Relaxed structures: TiNbGaC

In TiNbGaC, every Ti atom was replaced by Mn, Zr or Hf. Each began in the structure of TiNbGaC, and the atoms and the lattice relaxed within its symmetry.

TiNbGaC (P-6m2), relaxed in PBEsol (our DFT code):
{"group": "P-6m2", "cell": {"a": 3.062, "c": 13.469}, "sites": [["C", "2i", "2/3", "1/3", 0.257], ["Ga", "1a", 0, 0, 0], ["Ga", "1d", "1/3", "2/3", 0.5], ["Nb", "2h", "1/3", "2/3", 0.1628], ["Ti", "2g", 0, 0, 0.34]]}

TiNbGaC (P-6m2), relaxed in AM05 (VASP):
{"group": "P-6m2", "cell": {"a": 3.056, "c": 13.482}, "sites": [["C", "2i", "2/3", "1/3", 0.2567], ["Ga", "1a", 0, 0, 0], ["Ga", "1d", "1/3", "2/3", 0.5], ["Nb", "2h", "1/3", "2/3", 0.1628], ["Ti", "2g", 0, 0, 0.3398]]}

TiNbGaC (P-6m2), relaxed in TM (VASP):
{"group": "P-6m2", "cell": {"a": 3.065, "c": 13.536}, "sites": [["C", "2i", "2/3", "1/3", 0.2571], ["Ga", "1a", 0, 0, 0], ["Ga", "1d", "1/3", "2/3", 0.5], ["Nb", "2h", "1/3", "2/3", 0.1626], ["Ti", "2g", 0, 0, 0.3407]]}

TiNbGaC (P-6m2), relaxed in HSE06 (our DFT code):
{"group": "P-6m2", "cell": {"a": 3.064, "c": 13.589}, "sites": [["C", "2i", "2/3", "1/3", 0.2575], ["Ga", "1a", 0, 0, 0], ["Ga", "1d", "1/3", "2/3", 0.5], ["Nb", "2h", "1/3", "2/3", 0.1632], ["Ti", "2g", 0, 0, 0.3388]]}

TiNbGaC (P-6m2), relaxed in HSEsol (our DFT code):
{"group": "P-6m2", "cell": {"a": 3.045, "c": 13.485}, "sites": [["C", "2i", "2/3", "1/3", 0.2577], ["Ga", "1a", 0, 0, 0], ["Ga", "1d", "1/3", "2/3", 0.5], ["Nb", "2h", "1/3", "2/3", 0.163], ["Ti", "2g", 0, 0, 0.3393]]}

MnNbGaC (P-6m2), spin-polarized, relaxed in r2SCAN (our DFT code):
{"group": "P-6m2", "cell": {"a": 3.077, "c": 12.937}, "sites": [["C", "2i", "2/3", "1/3", 0.265], ["Ga", "1a", 0, 0, 0], ["Ga", "1d", "1/3", "2/3", 0.5], ["Mn", "2g", 0, 0, 0.3472], ["Nb", "2h", "1/3", "2/3", 0.1709]]}

MnNbGaC (P-6m2), spin-polarized, relaxed in HSEsol (our DFT code):
{"group": "P-6m2", "cell": {"a": 3.067, "c": 12.941}, "sites": [["C", "2i", "2/3", "1/3", 0.26], ["Ga", "1a", 0, 0, 0], ["Ga", "1d", "1/3", "2/3", 0.5], ["Mn", "2g", 0, 0, 0.3456], ["Nb", "2h", "1/3", "2/3", 0.1697]]}

ZrNbGaC (P-6m2), relaxed in PBEsol (our DFT code):
{"group": "P-6m2", "cell": {"a": 3.188, "c": 13.833}, "sites": [["C", "2i", "2/3", "1/3", 0.2404], ["Ga", "1a", 0, 0, 0], ["Ga", "1d", "1/3", "2/3", 0.5], ["Nb", "2h", "1/3", "2/3", 0.1541], ["Zr", "2g", 0, 0, 0.3349]]}

ZrNbGaC (P-6m2), relaxed in HSEsol (our DFT code):
{"group": "P-6m2", "cell": {"a": 3.18, "c": 13.82}, "sites": [["C", "2i", "2/3", "1/3", 0.2404], ["Ga", "1a", 0, 0, 0], ["Ga", "1d", "1/3", "2/3", 0.5], ["Nb", "2h", "1/3", "2/3", 0.1542], ["Zr", "2g", 0, 0, 0.3343]]}

HfNbGaC (P-6m2), relaxed in PBEsol (our DFT code):
{"group": "P-6m2", "cell": {"a": 3.165, "c": 13.747}, "sites": [["C", "2i", "2/3", "1/3", 0.2444], ["Ga", "1a", 0, 0, 0], ["Ga", "1d", "1/3", "2/3", 0.5], ["Hf", "2g", 0, 0, 0.3369], ["Nb", "2h", "1/3", "2/3", 0.1557]]}

HfNbGaC (P-6m2), relaxed in AM05 (VASP):
{"group": "P-6m2", "cell": {"a": 3.156, "c": 13.763}, "sites": [["C", "2i", "2/3", "1/3", 0.2444], ["Ga", "1a", 0, 0, 0], ["Ga", "1d", "1/3", "2/3", 0.5], ["Hf", "2g", 0, 0, 0.3367], ["Nb", "2h", "1/3", "2/3", 0.156]]}

HfNbGaC (P-6m2), relaxed in TM (VASP):
{"group": "P-6m2", "cell": {"a": 3.168, "c": 13.771}, "sites": [["C", "2i", "2/3", "1/3", 0.2452], ["Ga", "1a", 0, 0, 0], ["Ga", "1d", "1/3", "2/3", 0.5], ["Hf", "2g", 0, 0, 0.3374], ["Nb", "2h", "1/3", "2/3", 0.156]]}

HfNbGaC (P-6m2), relaxed in HSE06 (our DFT code):
{"group": "P-6m2", "cell": {"a": 3.178, "c": 13.869}, "sites": [["C", "2i", "2/3", "1/3", 0.2438], ["Ga", "1a", 0, 0, 0], ["Ga", "1d", "1/3", "2/3", 0.5], ["Hf", "2g", 0, 0, 0.3355], ["Nb", "2h", "1/3", "2/3", 0.1559]]}

HfNbGaC (P-6m2), relaxed in HSEsol (our DFT code):
{"group": "P-6m2", "cell": {"a": 3.158, "c": 13.759}, "sites": [["C", "2i", "2/3", "1/3", 0.2439], ["Ga", "1a", 0, 0, 0], ["Ga", "1d", "1/3", "2/3", 0.5], ["Hf", "2g", 0, 0, 0.3359], ["Nb", "2h", "1/3", "2/3", 0.1556]]}

HfNbGaC (P-6m2), held on the lattice of TiNbGaC, relaxed in r2SCAN (our DFT code):
{"group": "P-6m2", "cell": {"a": 3.084, "c": 13.541}, "sites": [["C", "2i", "2/3", "1/3", 0.2454], ["Ga", "1a", 0, 0, 0], ["Ga", "1d", "1/3", "2/3", 0.5], ["Hf", "2g", 0, 0, 0.3398], ["Nb", "2h", "1/3", "2/3", 0.1544]]}

HfNbGaC (P-6m2), held on the lattice of TiNbGaC, relaxed in PBEsol (our DFT code):
{"group": "P-6m2", "cell": {"a": 3.062, "c": 13.469}, "sites": [["C", "2i", "2/3", "1/3", 0.2448], ["Ga", "1a", 0, 0, 0], ["Ga", "1d", "1/3", "2/3", 0.5], ["Hf", "2g", 0, 0, 0.3395], ["Nb", "2h", "1/3", "2/3", 0.1543]]}

HfNbGaC (P-6m2), held on the lattice of TiNbGaC, relaxed in HSEsol (our DFT code):
{"group": "P-6m2", "cell": {"a": 3.045, "c": 13.486}, "sites": [["C", "2i", "2/3", "1/3", 0.2443], ["Ga", "1a", 0, 0, 0], ["Ga", "1d", "1/3", "2/3", 0.5], ["Hf", "2g", 0, 0, 0.3389], ["Nb", "2h", "1/3", "2/3", 0.1543]]}
